Relaxed structures: ScMn2Ga4

Films of ScMn2Ga4 with (101) faces were cut to different thicknesses. Each has the bulk's composition, and bare surfaces. Indices refer to the conventional cell of the ordered crystal (I4/mmm). The in-plane lattice was held at the bulk's, and all atoms relaxed.

The (101) surface of ScMn2Ga4 (I4/mmm), 4.0 Å film, spin-polarized, relaxed in r2SCAN (VASP):
7
Lattice="5.268 0.0012 0 -1.3004 5.1049 0 0 0 15.3807" pbc="T T F"
Ga 1.378 0.491 6.466
Mn 3.963 1.015 6.529
Ga 3.832 3.649 6.466
Sc 1.302 3.083 7.69
Mn 5.21 0.046 8.852
Ga 2.527 0.569 8.915
Ga 4.041 2.517 8.915

The (101) surface of ScMn2Ga4 (I4/mmm), 4.0 Å film, spin-polarized, relaxed in PBEsol (GPAW):
7
Lattice="5.1446 -0.0005 0 -1.2716 4.985 0 0 0 15.3807" pbc="T T F"
Ga 1.378 0.514 6.439
Ga 3.716 3.523 6.439
Mn 3.892 0.973 6.606
Sc 1.271 3.009 7.69
Mn 5.066 0.061 8.775
Ga 2.436 0.52 8.942
Ga 3.971 2.496 8.942

The (101) surface of ScMn2Ga4 (I4/mmm), 7.9 Å film, spin-polarized, relaxed in r2SCAN (VASP):
14
Lattice="5.268 0.0012 0 -1.3004 5.1049 0 0 0 19.355" pbc="T T F"
Ga 1.41 0.472 6.367
Ga 3.859 3.623 6.367
Mn 3.947 1.028 6.488
Sc 1.337 3.056 7.472
Mn 5.202 0.053 8.663
Ga 2.581 0.43 8.836
Ga 4.188 2.499 8.836
Ga 1.019 1.644 10.519
Ga 2.626 3.713 10.519
Mn 0.006 4.09 10.692
Sc 3.871 1.087 11.883
Mn 1.261 3.115 12.867
Ga 1.348 0.52 12.988
Ga 3.797 3.671 12.988

The (101) surface of ScMn2Ga4 (I4/mmm), 7.9 Å film, spin-polarized, relaxed in PBEsol (GPAW):
14
Lattice="5.1446 -0.0005 0 -1.2716 4.985 0 0 0 19.355" pbc="T T F"
Ga 1.433 0.463 6.399
Ga 3.779 3.482 6.399
Mn 3.894 0.971 6.712
Sc 1.321 2.97 7.517
Mn 5.109 0.027 8.692
Ga 2.536 0.377 8.869
Ga 4.134 2.434 8.869
Ga 0.95 1.609 10.486
Ga 2.548 3.667 10.486
Mn -0.025 4.016 10.663
Sc 3.763 1.073 11.838
Mn 1.19 3.072 12.643
Ga 1.305 0.562 12.956
Ga 3.651 3.581 12.956

The (101) surface of ScMn2Ga4 (I4/mmm), 11.9 Å film, spin-polarized, relaxed in r2SCAN (VASP):
21
Lattice="5.268 0.0012 0 -1.3004 5.1049 0 0 0 23.3292" pbc="T T F"
Ga 1.398 0.475 6.288
Ga 3.853 3.634 6.288
Mn 3.947 1.028 6.417
Sc 1.316 3.072 7.332
Mn 5.221 0.037 8.62
Ga 2.586 0.412 8.765
Ga 4.207 2.498 8.765
Ga 1.041 1.667 10.415
Ga 2.609 3.686 10.415
Mn -0.026 4.115 10.667
Sc 3.905 1.06 11.665
Mn 1.268 3.109 12.662
Ga 1.502 0.452 12.914
Ga 3.901 3.54 12.914
Ga -0.044 1.707 14.564
Ga 2.302 4.727 14.564
Mn 2.589 2.083 14.709
Sc -0.074 4.152 15.998
Mn 3.863 1.093 16.912
Ga 1.144 1.644 17.041
Ga 2.657 3.591 17.041

The (101) surface of ScMn2Ga4 (I4/mmm), 11.9 Å film, spin-polarized, relaxed in PBEsol (GPAW):
21
Lattice="5.1446 -0.0005 0 -1.2716 4.985 0 0 0 23.3292" pbc="T T F"
Ga 1.434 0.457 6.388
Ga 3.784 3.482 6.388
Mn 3.906 0.962 6.711
Sc 1.326 2.967 7.492
Mn 5.09 0.042 8.718
Ga 2.527 0.367 8.849
Ga 4.142 2.445 8.849
Ga 0.99 1.627 10.454
Ga 2.541 3.623 10.454
Mn -0.05 4.036 10.705
Sc 3.813 1.034 11.665
Mn 1.26 3.018 12.625
Ga 1.491 0.442 12.875
Ga 3.813 3.43 12.875
Ga -0.045 1.702 14.48
Ga 2.213 4.608 14.48
Mn 2.537 2.026 14.612
Sc -0.116 4.087 15.837
Mn 3.72 1.106 16.619
Ga 1.048 1.611 16.941
Ga 2.57 3.571 16.941
